Relaxed structures: Cu2SnTe3

In Cu2SnTe3, one Sn atom in 5 was replaced by Ti or Ru. All runs used one cell of 30 atoms, in which the atoms and the lattice relaxed.

Ti substituting for Sn in Cu2SnTe3 (Cm), 1 in 5, spin-polarized, relaxed in r2SCAN:
30
Lattice="6.4789 -6.4718 3.0432 -6.4789 -6.4718 -3.0432 8.6384 0 -6.0859" pbc="T T T"
Te 4.307 -6.472 -7.431
Cu 4.315 -8.684 -6.11
Cu 4.315 -4.26 -6.11
Te 2.152 -8.805 -4.738
Te 6.473 -8.799 -4.728
Te 10.799 -8.703 -4.657
Te 10.799 -4.241 -4.657
Te 2.152 -4.138 -4.738
Te 6.473 -4.145 -4.728
Sn -2.166 -6.472 -3.202
Sn 2.163 -6.472 -3.216
Sn 6.529 -6.472 -3.18
Ti 10.797 -6.472 -3.221
Cu 2.169 -10.751 -3.062
Cu 6.47 -10.753 -3.062
Cu 2.169 -2.193 -3.062
Cu 6.47 -2.19 -3.062
Te 0.015 -10.621 -1.684
Te 4.318 -10.609 -1.678
Te 0.015 -2.322 -1.684
Te 4.318 -2.334 -1.678
Te 8.774 -6.472 -1.429
Te 12.823 -6.472 -1.429
Te 0.003 -6.472 -1.341
Te 4.325 -6.472 -1.35
Cu 0.004 -8.688 -0.002
Cu 4.321 -8.678 0.006
Cu 0.004 -4.255 -0.002
Cu 4.321 -4.266 0.006
Sn 6.43 -6.472 2.908

Ti substituting for Sn in Cu2SnTe3 (Cm), 1 in 5, spin-polarized, relaxed in PBEsol:
30
Lattice="6.447 -6.4051 3.0097 -6.447 -6.4051 -3.0097 8.5901 0 -6.0069" pbc="T T T"
Te 4.27 -6.405 -7.307
Cu 4.29 -8.6 -6.028
Cu 4.29 -4.21 -6.028
Te 2.133 -8.737 -4.7
Te 6.441 -8.739 -4.691
Te 2.133 -4.073 -4.7
Te 6.441 -4.071 -4.691
Te 10.741 -8.594 -4.596
Te 10.741 -4.216 -4.596
Sn -2.161 -6.405 -3.16
Sn 2.159 -6.405 -3.179
Sn 6.496 -6.405 -3.161
Ti 10.74 -6.405 -3.159
Cu 2.157 -10.646 -3.016
Cu 6.43 -10.648 -3.009
Cu 2.157 -2.164 -3.016
Cu 6.43 -2.162 -3.009
Te 0.014 -10.489 -1.682
Te 4.289 -10.477 -1.665
Te 0.014 -2.321 -1.682
Te 4.289 -2.333 -1.665
Te 8.748 -6.405 -1.391
Te 12.725 -6.405 -1.383
Te 0.007 -6.405 -1.306
Te 4.315 -6.405 -1.312
Cu 0.009 -8.593 -0.001
Cu 4.299 -8.581 0.014
Cu 0.009 -4.217 -0.001
Cu 4.299 -4.23 0.014
Sn 6.398 -6.405 2.868

Ru substituting for Sn in Cu2SnTe3 (Cm), 1 in 5, relaxed in r2SCAN:
30
Lattice="6.5026 -6.4271 3.0087 -6.5026 -6.4271 -3.0087 8.667 0 -6.0105" pbc="T T T"
Te 4.308 -6.427 -7.343
Cu 4.326 -8.645 -6.052
Cu 4.326 -4.209 -6.052
Cu 8.708 -8.629 -5.986
Cu 8.708 -4.225 -5.986
Te 2.14 -8.744 -4.72
Te 6.497 -8.748 -4.694
Te 2.14 -4.11 -4.72
Te 6.497 -4.106 -4.694
Te 10.833 -8.543 -4.541
Te 10.833 -4.311 -4.541
Sn -2.179 -6.427 -3.168
Sn 2.189 -6.427 -3.181
Cu 2.184 -10.714 -3.061
Sn 6.59 -6.427 -3.148
Ru 10.846 -6.427 -3.124
Cu 2.184 -2.14 -3.061
Cu 6.462 -10.703 -3.03
Cu 6.462 -2.151 -3.03
Te 0.041 -10.552 -1.673
Te 0.041 -2.302 -1.673
Te 4.309 -10.511 -1.65
Te 4.309 -2.343 -1.65
Te 8.909 -6.427 -1.469
Te 12.759 -6.427 -1.439
Te 0.013 -6.427 -1.331
Te 4.368 -6.427 -1.332
Cu 4.313 -8.605 0.067
Cu 4.313 -4.249 0.067
Sn 6.413 -6.427 2.897

Ru substituting for Sn in Cu2SnTe3 (Cm), 1 in 5, relaxed in PBEsol:
30
Lattice="6.4524 -6.3725 2.9779 -6.4524 -6.3725 -2.9779 8.5993 0 -5.9474" pbc="T T T"
Te 4.277 -6.372 -7.247
Cu 4.296 -8.565 -5.985
Cu 4.296 -4.18 -5.985
Cu 8.643 -8.557 -5.925
Cu 8.643 -4.188 -5.925
Te 2.124 -8.691 -4.687
Te 6.45 -8.697 -4.66
Te 2.124 -4.054 -4.687
Te 6.45 -4.048 -4.66
Te 10.747 -8.481 -4.492
Te 10.747 -4.264 -4.492
Sn -2.158 -6.372 -3.14
Sn 2.174 -6.372 -3.145
Sn 6.546 -6.372 -3.108
Ru 10.761 -6.372 -3.095
Cu 2.163 -10.624 -3.029
Cu 6.413 -10.614 -2.994
Cu 2.163 -2.121 -3.029
Cu 6.413 -2.131 -2.994
Te 0.038 -10.445 -1.672
Te 4.273 -10.396 -1.651
Te 0.038 -2.3 -1.672
Te 4.273 -2.349 -1.651
Te 8.862 -6.372 -1.437
Te 12.634 -6.372 -1.405
Te 0.012 -6.372 -1.29
Te 4.334 -6.372 -1.288
Cu 4.277 -8.533 0.068
Cu 4.277 -4.212 0.068
Sn 6.353 -6.372 2.876
